Relaxed structures: WMo3Se6Te2

In WMo3Se6Te2, a fraction x of the Se atoms was replaced by S. Every composition used one cell of 12 atoms with 6 of these sites, and the atoms and the lattice relaxed.

WMo3Se6Te2 (Pm), relaxed in optB88-vdW (CP2K):
{"group": "Pm", "cell": {"a": 5.894, "b": 3.413, "c": 13.707, "beta": 90.01}, "sites": [["Mo", "1a", 0.3329, 0, 0.2497], ["Mo", "1a", 0.666, 0, 0.7506], ["Mo", "1b", 0.166, 0.5, 0.7497], ["Se", "1a", 0.3311, 0, 0.8713], ["Se", "1a", 0.3338, 0, 0.6292], ["Se", "1a", 0.6675, 0, 0.3687], ["Se", "1b", 0.1661, 0.5, 0.1305], ["Se", "1b", 0.831, 0.5, 0.629], ["Se", "1b", 0.8339, 0.5, 0.8711], ["Te", "1a", 0.6672, 0, 0.11], ["Te", "1b", 0.1688, 0.5, 0.3902], ["W", "1b", 0.8356, 0.5, 0.25]]}

WMo3Se4S2Te2 (Pm), relaxed in optB88-vdW (CP2K):
{"group": "Pm", "cell": {"a": 5.81, "b": 3.373, "c": 13.671, "beta": 90.89}, "sites": [["Mo", "1a", 0.317, 0, 0.7515], ["Mo", "1a", 0.6817, 0, 0.2525], ["Mo", "1b", 0.1737, 0.5, 0.2539], ["S", "1b", 0.1585, 0.5, 0.8593], ["S", "1b", 0.8466, 0.5, 0.3628], ["Se", "1a", 0.3382, 0, 0.1316], ["Se", "1a", 0.3505, 0, 0.3758], ["Se", "1a", 0.6517, 0, 0.6324], ["Se", "1b", 0.8411, 0.5, 0.1286], ["Te", "1a", 0.66, 0, 0.8928], ["Te", "1b", 0.152, 0.5, 0.6071], ["W", "1b", 0.8289, 0.5, 0.7517]]}

WMo3Se3S3Te2 (Pm), relaxed in optB88-vdW (CP2K):
{"group": "Pm", "cell": {"a": 5.766, "b": 3.355, "c": 13.464, "beta": 90.7}, "sites": [["Mo", "1a", 0.362, 0, 0.753], ["Mo", "1a", 0.6325, 0, 0.2495], ["Mo", "1b", 0.133, 0.5, 0.2492], ["S", "1a", 0.3027, 0, 0.3598], ["S", "1b", 0.2029, 0.5, 0.8627], ["S", "1b", 0.7965, 0.5, 0.1393], ["Se", "1a", 0.2943, 0, 0.1213], ["Se", "1a", 0.6972, 0, 0.6318], ["Se", "1b", 0.8017, 0.5, 0.377], ["Te", "1a", 0.7044, 0, 0.8976], ["Te", "1b", 0.1992, 0.5, 0.6054], ["W", "1b", 0.8735, 0.5, 0.7532]]}

WMo3SeS5Te2 (Pm), relaxed in optB88-vdW (CP2K):
{"group": "Pm", "cell": {"a": 5.685, "b": 3.315, "c": 13.405, "beta": 91.39}, "sites": [["Mo", "1a", 0.3549, 0, 0.7493], ["Mo", "1a", 0.6478, 0, 0.2532], ["Mo", "1b", 0.1413, 0.5, 0.2533], ["S", "1a", 0.3182, 0, 0.3656], ["S", "1a", 0.6838, 0, 0.639], ["S", "1b", 0.1937, 0.5, 0.8594], ["S", "1b", 0.8048, 0.5, 0.1394], ["S", "1b", 0.816, 0.5, 0.3695], ["Se", "1a", 0.3025, 0, 0.1246], ["Te", "1a", 0.6976, 0, 0.8975], ["Te", "1b", 0.1824, 0.5, 0.6003], ["W", "1b", 0.857, 0.5, 0.7489]]}

WMo3S6Te2 (Pm), relaxed in PBE+D3(BJ) (VASP):
{"group": "Pm", "cell": {"a": 5.557, "b": 3.232, "c": 12.826, "beta": 90.04}, "sites": [["Mo", "1a", 0.3339, 0, 0.7507], ["Mo", "1a", 0.6656, 0, 0.2494], ["Mo", "1b", 0.1656, 0.5, 0.2505], ["S", "1a", 0.3296, 0, 0.1294], ["S", "1a", 0.334, 0, 0.3701], ["S", "1a", 0.6669, 0, 0.6325], ["S", "1b", 0.1669, 0.5, 0.8678], ["S", "1b", 0.83, 0.5, 0.3705], ["S", "1b", 0.8337, 0.5, 0.1298], ["Te", "1a", 0.6675, 0, 0.9034], ["Te", "1b", 0.1705, 0.5, 0.5965], ["W", "1b", 0.8357, 0.5, 0.7494]]}

WMo3S6Te2 (Pm), relaxed in optB88-vdW (CP2K):
{"group": "Pm", "cell": {"a": 5.655, "b": 3.294, "c": 13.351, "beta": 90.0}, "sites": [["Mo", "1a", 0.3358, 0, 0.2496], ["Mo", "1a", 0.6633, 0, 0.7506], ["Mo", "1b", 0.1633, 0.5, 0.7498], ["S", "1a", 0.3281, 0, 0.8663], ["S", "1a", 0.3308, 0, 0.6347], ["S", "1a", 0.6711, 0, 0.3608], ["S", "1b", 0.1685, 0.5, 0.1382], ["S", "1b", 0.8281, 0.5, 0.6341], ["S", "1b", 0.8309, 0.5, 0.8657], ["Te", "1a", 0.6696, 0, 0.1005], ["Te", "1b", 0.1721, 0.5, 0.3998], ["W", "1b", 0.8385, 0.5, 0.25]]}
